Crystal record: MnPt2Co (P3m1)

This crystal was derived from MnFe2Co (P3m1; itself made from MnFe3 by substitution) by replacing Fe by Pt.

VASP relaxed the cell in PBEsol, with PBE PAW potentials (Mn_pv, Co, Pt), a 500 eV cutoff, Gaussian smearing of 0.1 eV. That geometry also served for r2SCAN (GPAW). A copy was also relaxed with the machine-learned potential PET-OMat-S.

Computing times, on virtual CPUs of a shared server
Method | k-points | One run
PBEsol (VASP) | 17×17×5 | not given
r2SCAN (GPAW) | 17×17×5 | 4 min on 8 CPUs
PET-OMat-S | n/a | 2.7 s on 1 CPU
One run is the wall time to compute the 4-atom cell from scratch, at fixed geometry with those k-points, plus any analysis of its bands, orbitals and charges, which differs between methods.

The formation energy's elemental references include antiferromagnetic fcc Mn. Bulk MnPt2Co was computed with parallel spins. At its relaxed geometry under PBEsol, the lower of two antiparallel starts ends about 55 meV per magnetic atom lower, so the moment, gap and stability given are not the ground state's.

The crystal is trigonal (P3m1). Its primitive cell in extended XYZ format, in Å:
4
Lattice="2.7141 0 0 -1.357 2.3504 0 0 0 8.5286" pbc="T T T"
Mn 0 0 0.144
Pt 0 0 4.098
Pt 1.357 0.783 6.533
Co 1.357 0.783 2.018

Property | Method and value
Formation energy (eV/atom) | PBEsol gives 0.047, PET-OMat-S gives −0.041
Spin moment per atom (μB) | PBEsol gives 1.39, r2SCAN gives 1.55
Volume per atom (Å³) | PBEsol gives 13.60, PET-OMat-S gives 14.19
Bulk modulus (GPa) | PET-OMat-S gives 169

It has no band gap in PBEsol, and the states at the Fermi level are mainly Pt d, Mn d and Co d.

At 0 K, PET-OMat-S finds no imaginary vibration in a supercell of 64 atoms. In PBEsol it is unstable against its elements.